Orthorhombic YGaBAs3 from first principles

This crystal was modelled from InGaAlAs3 (C2221; itself made from AlAs by substitution) by replacing In by Y, then replacing Al by B.

How was it computed?
Our DFT code relaxed the cell in HSE06, with our DFT code's soft PAW datasets, plane waves to 420 eV, Gaussian smearing of 0.02 eV, and energies, forces and stresses corrected to twice the k-points along each axis by r2SCAN's change. That geometry also served for the hybrid B3PW91 (VASP). A copy was also relaxed with r2SCAN (our DFT code) and PBEsol (our DFT code).

Computing times, on virtual CPUs of a shared Intel Xeon server
Method | k-points | One run
HSE06 (our DFT code) | 3×3×3 | 2.5 min on 2 CPUs
PBEsol (our DFT code) | 5×5×4 | 2.1 min on 2 CPUs
r2SCAN (our DFT code) | 5×5×4 | 5.5 min on 2 CPUs
B3PW91 (VASP) | 3×3×3 | not given
One run is the wall time to compute the 12-atom cell from scratch, at fixed geometry with those k-points, plus any analysis of its bands, orbitals and charges, which differs between methods. Semilocal runs correct the energies, forces and stresses of HSE06 (our DFT code) for a coarse k-mesh, and a single run's time leaves them out.

The cell's proportions changed by 38% as it relaxed. A machine-learned potential finds that this structure, once disturbed, distorts and gains at least 219 meV per atom. B3PW91 is Becke's global hybrid of three parameters, with PW91 correlation. The HSE06 k-mesh is coarse, which can put its gap about 0.05 eV off.

What does the calculation predict?
Property | HSE06 | r2SCAN | B3PW91 | PBEsol
Band gap (eV) | 0.82 | 0.48 | 1.15 | 0.00
Formation energy (eV/atom) | −0.204 | −0.216 | n/a | −0.098
Volume per atom (Å³) | 22.12 | 22.22 | n/a | 21.25
Harmonic-mean electron mass (m_e) | n/a | 0.181 | n/a | n/a

In HSE06 the gap is direct. The machine-learned potential MACE-MPA-0 has no result, as it relaxes the crystal to another structure.

What is known of its stability?
At 0 K, HSE06 finds it unstable, with imaginary vibration at the zone centre (down to 56i cm⁻¹).

Where are the atoms?
The crystal is orthorhombic, C2221 (No. 20), with a = 5.521 Å, b = 18.872 Å, c = 5.095 Å. Its sites are B 4b (0, 0.2506, 1/4); Ga 4b (0, 0.6018, 1/4); As 8c (0.249, 0.1903, 0.002), 4a (0.692, 0, 0); Y 4b (0, 0.0850, 3/4). Y has 4 As at 2.66 to 2.74 Å; Ga has 4 As at 2.51 to 2.54 Å; B has 4 As at 2.19 Å.